Relaxed structures: Al2AsP

In Al2AsP, every Al atom was replaced by Ga or In. Each began in the structure of Al2AsP, and the atoms and the lattice relaxed within its symmetry.

Ga2AsP (P-4m2), held on the lattice of Al2AsP, relaxed in PBE (Quantum ESPRESSO):
{"group": "P-4m2", "cell": {"a": 3.971, "c": 5.615}, "sites": [["As", "1a", 0, 0, 0], ["Ga", "2g", 0, 0.5, 0.2591], ["P", "1c", 0.5, 0.5, 0.5]]}
